Relaxed structures: NaH2S2O4

The amount of Se in NaH2S2O4 was varied, by putting it in place of one O atom (site 3 of 4) in cells of 36 and 18 atoms. In each cell the atoms and the lattice relaxed.

NaH2S2O4 (C2), relaxed in r2SCAN+D3(BJ)-ATM (our DFT code):
{"group": "C2", "cell": {"a": 14.196, "b": 6.282, "c": 5.429, "beta": 106.56}, "sites": [["H", "4c", 0.079, 0.6404, 0.2626], ["H", "4c", 0.0965, 0.6544, 0.5578], ["Na", "4c", 0.2262, 0.9995, 0.4754], ["O", "4c", 0.0865, 0.5261, 0.8783], ["O", "4c", 0.1215, 0.7019, 0.4181], ["O", "4c", 0.1822, 0.2671, 0.7172], ["O", "4c", 0.1958, 0.282, 0.1758], ["S", "4c", 0.0229, 0.0786, 0.8407], ["S", "4c", 0.1345, 0.3186, 0.9146]]}

NaH2S2O4 (C2), relaxed in HISS (our DFT code):
{"group": "C2", "cell": {"a": 15.026, "b": 6.36, "c": 5.369, "beta": 103.22}, "sites": [["H", "4c", 0.0972, 0.6504, 0.2646], ["H", "4c", 0.1019, 0.6557, 0.5578], ["Na", "4c", 0.2317, 0.994, 0.4865], ["O", "4c", 0.0954, 0.5223, 0.9028], ["O", "4c", 0.1296, 0.7081, 0.4254], ["O", "4c", 0.18, 0.261, 0.7278], ["O", "4c", 0.1857, 0.2669, 0.181], ["S", "4c", 0.0258, 0.0968, 0.844], ["S", "4c", 0.1335, 0.3134, 0.9269]]}

Se substituting for O (site 3 of 4) in NaH2S2O4 (C2), 6.25% Se, relaxed in HSE06 (our DFT code):
36
Lattice="8.0109 3.4879 0.0574 -1.3185 6.5286 5.4956 -1.7002 -6.5149 5.378" pbc="T T T"
S 7.137 4.011 1.021
O 2.611 1.823 1.082
Na 3.146 0.105 2.609
Na 3.542 3.298 2.9
H 5.77 1.207 3.229
H 1.08 4.448 3.318
O 4.897 1.449 3.549
O 1.881 1.727 4.027
O 3.59 -1.483 4.411
S -0.673 0.747 4.502
H 4.867 1.133 4.469
O 3.957 5.057 4.47
O 0.405 3.467 4.852
S 0.889 2.105 5.019
S 0.087 -4.264 5.335
O -0.681 -3.063 5.596
S 4.532 5.462 5.745
O 5.06 6.806 5.727
S 3.866 -1.205 5.811
O 4.291 0.167 6.034
S 6.125 4.112 6.15
O 1.276 1.818 6.392
H 0.421 4.549 6.397
O 2.819 -1.628 6.73
O 3.676 5.169 6.887
H -0.434 -2.165 7.157
O 0.573 4.884 7.297
H -0.072 4.416 7.846
H 4.018 0.996 7.86
O -0.056 -1.778 7.964
Na 1.499 -0.021 8.008
Na 2.48 3.479 8.066
O 3.436 1.406 8.516
Se -0.283 2.24 8.943
H 3.67 1.055 9.391
S -2.585 0.694 10.318

Se substituting for O (site 3 of 4) in NaH2S2O4 (C2), 12.5% Se, relaxed in HSE06 (our DFT code):
18
Lattice="1.8122 0.1265 -5.5552 -0.5817 -6.6513 -0.0017 -7.8803 2.6412 0.346" pbc="T T T"
O -5.526 -0.272 -5.169
S -1.043 -4.839 -5.08
O -0.719 -3.448 -4.86
S 0.651 -6.024 -4.61
O -2.003 -5.363 -4.113
O -3.942 -1.812 -4.135
H -4.838 0.86 -3.891
H -0.913 -2.67 -3.147
O -4.38 1.237 -3.121
Na -3.38 -3.714 -2.729
Na -2.498 -0.273 -2.725
O -1.393 -2.331 -2.37
H -4.913 0.951 -2.369
H -0.854 -2.547 -1.597
Se -5.415 -1.571 -1.581
O -3.182 -5.266 -0.91
S -7.796 -3.227 -0.266
S -6.511 -1.586 0.216

Se substituting for O (site 3 of 4) in NaH2S2O4 (C2), 12.5% Se, relaxed in PBEsol (our DFT code):
18
Lattice="1.8456 0.1035 -5.5032 -0.5744 -6.5869 -0.0213 -7.7556 2.615 0.4398" pbc="T T T"
S -0.978 -4.8 -4.961
O -0.631 -3.397 -4.744
S 0.735 -6.023 -4.561
O -3.802 -1.765 -4.05
O -1.925 -5.323 -3.961
H -4.738 0.81 -3.862
H -0.858 -2.686 -3.113
O -4.304 1.21 -3.065
Na -3.3 -3.687 -2.657
Na -2.414 -0.294 -2.581
O -1.314 -2.338 -2.302
H -4.843 0.867 -2.319
Se -5.323 -1.545 -1.596
H -0.734 -2.561 -1.538
O -3.199 -5.198 -0.849
S -7.691 -3.212 -0.227
S -6.402 -1.538 0.221
O -7.248 -0.334 0.379

Se substituting for O (site 3 of 4) in NaH2S2O4 (C2), 12.5% Se, relaxed in r2SCAN (our DFT code):
18
Lattice="1.811 0.1679 -5.5357 -0.5987 -6.5212 0.0452 -7.7373 2.5545 0.368" pbc="T T T"
O -5.46 -0.272 -5.119
S -1.046 -4.698 -5.017
O -0.678 -3.314 -4.789
S 0.64 -5.949 -4.587
O -3.805 -1.775 -4.117
O -2.007 -5.212 -4.037
H -4.768 0.851 -3.864
O -4.288 1.242 -3.111
H -0.824 -2.614 -3.025
Na -3.303 -3.613 -2.674
Na -2.434 -0.258 -2.683
O -1.33 -2.283 -2.259
H -4.825 1.006 -2.342
Se -5.322 -1.522 -1.591
H -0.81 -2.503 -1.47
O -3.213 -5.147 -0.87
S -7.68 -3.29 -0.253
S -6.397 -1.601 0.219

Se substituting for O (site 3 of 4) in NaH2S2O4 (C2), 12.5% Se, relaxed in r2SCAN+D3(BJ)-ATM (our DFT code):
18
Lattice="1.7975 0.1878 -5.5264 -0.5757 -6.4218 0.0773 -7.6333 2.5315 0.3722" pbc="T T T"
O -5.383 -0.247 -5.098
S -1.015 -4.59 -4.975
O -0.624 -3.215 -4.735
S 0.644 -5.877 -4.571
O -3.708 -1.737 -4.118
O -1.977 -5.1 -3.995
H -4.723 0.85 -3.847
O -4.246 1.258 -3.101
H -0.759 -2.546 -2.975
Na -2.39 -0.23 -2.659
Na -3.234 -3.524 -2.634
H -4.782 1.039 -2.326
O -1.269 -2.218 -2.211
Se -5.241 -1.478 -1.599
H -0.756 -2.447 -1.418
O -3.184 -5.037 -0.837
S -7.571 -3.274 -0.253
S -6.297 -1.586 0.216

Se substituting for O (site 3 of 4) in NaH2S2O4 (C2), 12.5% Se, relaxed in HISS (our DFT code):
18
Lattice="1.8066 0.1209 -5.5162 -0.5749 -6.5984 -0.0056 -7.8255 2.6237 0.3558" pbc="T T T"
O -5.496 -0.28 -5.135
S -1.015 -4.809 -5.045
O -0.703 -3.426 -4.833
S 0.66 -5.968 -4.565
O -1.97 -5.326 -4.086
O -3.932 -1.802 -4.094
H -4.819 0.855 -3.863
H -0.882 -2.641 -3.122
O -4.361 1.237 -3.102
Na -3.334 -3.691 -2.713
Na -2.486 -0.275 -2.706
O -1.36 -2.313 -2.346
H -4.88 0.967 -2.343
H -0.831 -2.527 -1.571
Se -5.372 -1.562 -1.554
O -3.141 -5.236 -0.904
S -7.744 -3.2 -0.254
S -6.48 -1.58 0.22

Se substituting for O (site 3 of 4) in NaH2S2O4 (C2), 12.5% Se, relaxed in LDA (SIESTA):
18
Lattice="1.8197 0.17 -5.4224 -0.443 -6.2248 0.1061 -7.3188 2.5814 0.5094" pbc="T T T"
S -0.783 -4.396 -4.733
O -0.335 -3.02 -4.469
S 0.812 -5.773 -4.387
O -3.368 -1.583 -3.906
H -4.516 0.818 -3.755
O -1.762 -4.88 -3.738
H -0.604 -2.405 -2.979
O -4.099 1.308 -2.974
Na -2.97 -3.339 -2.462
Na -2.19 -0.148 -2.429
H -4.596 0.955 -2.186
O -1.047 -2.053 -2.135
Se -4.925 -1.336 -1.558
H -0.494 -2.362 -1.353
O -3.017 -4.77 -0.71
S -7.216 -3.155 -0.14
S -5.963 -1.454 0.282
O -6.877 -0.285 0.483
